Relaxed structures: Rb2VCl5Br

One point defect at a time was put into Rb2VCl5Br: Br vacancy; V interstitial. The perfect cell has 36 atoms. Its lattice was held, and the atoms relaxed.

Rb2VCl5Br (I4mm), spin-polarized, relaxed in r2SCAN+D3(BJ):
{"group": "I4mm", "cell": {"a": 6.984, "c": 9.981}, "sites": [["Br", "2a", 0, 0, 0.4988], ["Cl", "2a", 0, 0, 0.0151], ["Cl", "8c", 0.2335, 0.2335, 0.2505], ["Rb", "4b", 0, 0.5, 0.0001], ["V", "2a", 0, 0, 0.2484]]}

A neutral Br vacancy in Rb2VCl5Br (I4mm), 36-atom cell, spin-polarized, relaxed in r2SCAN:
{"group": "I4mm", "cell": {"a": 10.005, "c": 20.242}, "sites": [["Br", "2a", 0, 0, 0.2466], ["Br", "4b", 0, 0.5, 0.002], ["Cl", "2a", 0, 0, 0.0016], ["Cl", "2a", 0, 0, 0.4898], ["Cl", "4b", 0, 0.5, 0.2432], ["Cl", "8d", 0, 0.2198, 0.8678], ["Cl", "8d", 0, 0.2331, 0.3718], ["Cl", "8d", 0, 0.2654, 0.6294], ["Cl", "8d", 0, 0.2702, 0.1234], ["Rb", "8c", 0.2332, 0.2332, 0.5012], ["Rb", "8c", 0.2442, 0.2442, 0.2486], ["V", "2a", 0, 0, 0.3714], ["V", "2a", 0, 0, 0.8957], ["V", "4b", 0, 0.5, 0.1281]]}

A neutral Br vacancy in Rb2VCl5Br (I4mm), 36-atom cell, spin-polarized, relaxed in PBEsol:
{"group": "I4mm", "cell": {"a": 9.927, "c": 19.76}, "sites": [["Br", "2a", 0, 0, 0.2489], ["Br", "4b", 0, 0.5, 0.0002], ["Cl", "2a", 0, 0, 0.0025], ["Cl", "2a", 0, 0, 0.4927], ["Cl", "4b", 0, 0.5, 0.2431], ["Cl", "8d", 0, 0.2213, 0.8668], ["Cl", "8d", 0, 0.2321, 0.3742], ["Cl", "8d", 0, 0.2658, 0.6282], ["Cl", "8d", 0, 0.2678, 0.123], ["Rb", "8c", 0.2379, 0.2379, 0.5027], ["Rb", "8c", 0.2436, 0.2436, 0.2472], ["V", "2a", 0, 0, 0.3747], ["V", "2a", 0, 0, 0.8941], ["V", "4b", 0, 0.5, 0.1264]]}

A neutral Br vacancy in Rb2VCl5Br (I4mm), 36-atom cell, spin-polarized, relaxed in r2SCAN+D3(BJ):
{"group": "I4mm", "cell": {"a": 9.877, "c": 19.962}, "sites": [["Br", "2a", 0, 0, 0.2454], ["Br", "4b", 0, 0.5, 0.0004], ["Cl", "2a", 0, 0, 0.0035], ["Cl", "2a", 0, 0, 0.4908], ["Cl", "4b", 0, 0.5, 0.2445], ["Cl", "8d", 0, 0.2228, 0.8683], ["Cl", "8d", 0, 0.2355, 0.3717], ["Cl", "8d", 0, 0.2626, 0.6294], ["Cl", "8d", 0, 0.2676, 0.1231], ["Rb", "8c", 0.2353, 0.2353, 0.5008], ["Rb", "8c", 0.2458, 0.2458, 0.2485], ["V", "2a", 0, 0, 0.3714], ["V", "2a", 0, 0, 0.8962], ["V", "4b", 0, 0.5, 0.128]]}

A neutral V interstitial in Rb2VCl5Br (I4mm), 36-atom cell, spin-polarized, relaxed in r2SCAN:
{"group": "I4mm", "cell": {"a": 10.005, "c": 20.242}, "sites": [["Br", "2a", 0, 0, 0.252], ["Br", "2a", 0, 0, 0.7451], ["Br", "4b", 0, 0.5, 0.0016], ["Cl", "2a", 0, 0, 0.5025], ["Cl", "2a", 0, 0, 0.9937], ["Cl", "4b", 0, 0.5, 0.24], ["Cl", "8d", 0, 0.2312, 0.8736], ["Cl", "8d", 0, 0.2312, 0.3778], ["Cl", "8d", 0, 0.2462, 0.6227], ["Cl", "8d", 0, 0.2685, 0.1242], ["Rb", "8c", 0.2433, 0.2433, 0.9974], ["Rb", "8c", 0.2457, 0.2457, 0.2525], ["V", "2a", 0, 0, 0.3735], ["V", "2a", 0, 0, 0.62], ["V", "2a", 0, 0, 0.8805], ["V", "4b", 0, 0.5, 0.1248]]}

A neutral V interstitial in Rb2VCl5Br (I4mm), 36-atom cell, spin-polarized, relaxed in PBEsol:
{"group": "I4mm", "cell": {"a": 9.927, "c": 19.76}, "sites": [["Br", "2a", 0, 0, 0.2496], ["Br", "2a", 0, 0, 0.7463], ["Br", "4b", 0, 0.5, 0.4999], ["Cl", "2a", 0, 0, 0.501], ["Cl", "2a", 0, 0, 0.9965], ["Cl", "4b", 0, 0.5, 0.241], ["Cl", "8d", 0, 0.2315, 0.8748], ["Cl", "8d", 0, 0.2317, 0.3767], ["Cl", "8d", 0, 0.247, 0.6226], ["Cl", "8d", 0, 0.2686, 0.1241], ["Rb", "8c", 0.2442, 0.2442, 0.9968], ["Rb", "8c", 0.246, 0.246, 0.2534], ["V", "2a", 0, 0, 0.3724], ["V", "2a", 0, 0, 0.6199], ["V", "2a", 0, 0, 0.8826], ["V", "4b", 0, 0.5, 0.1244]]}

A neutral V interstitial in Rb2VCl5Br (I4mm), 36-atom cell, spin-polarized, relaxed in r2SCAN+D3(BJ):
{"group": "I4mm", "cell": {"a": 9.877, "c": 19.962}, "sites": [["Br", "2a", 0, 0, 0.2496], ["Br", "2a", 0, 0, 0.7461], ["Br", "4b", 0, 0.5, 0.0005], ["Cl", "2a", 0, 0, 0.5013], ["Cl", "2a", 0, 0, 0.9958], ["Cl", "4b", 0, 0.5, 0.2417], ["Cl", "8d", 0, 0.234, 0.8742], ["Cl", "8d", 0, 0.234, 0.3767], ["Cl", "8d", 0, 0.2469, 0.6228], ["Cl", "8d", 0, 0.2658, 0.1243], ["Rb", "8c", 0.2436, 0.2436, 0.9974], ["Rb", "8c", 0.2459, 0.2459, 0.2525], ["V", "2a", 0, 0, 0.3723], ["V", "2a", 0, 0, 0.62], ["V", "2a", 0, 0, 0.8811], ["V", "4b", 0, 0.5, 0.1251]]}
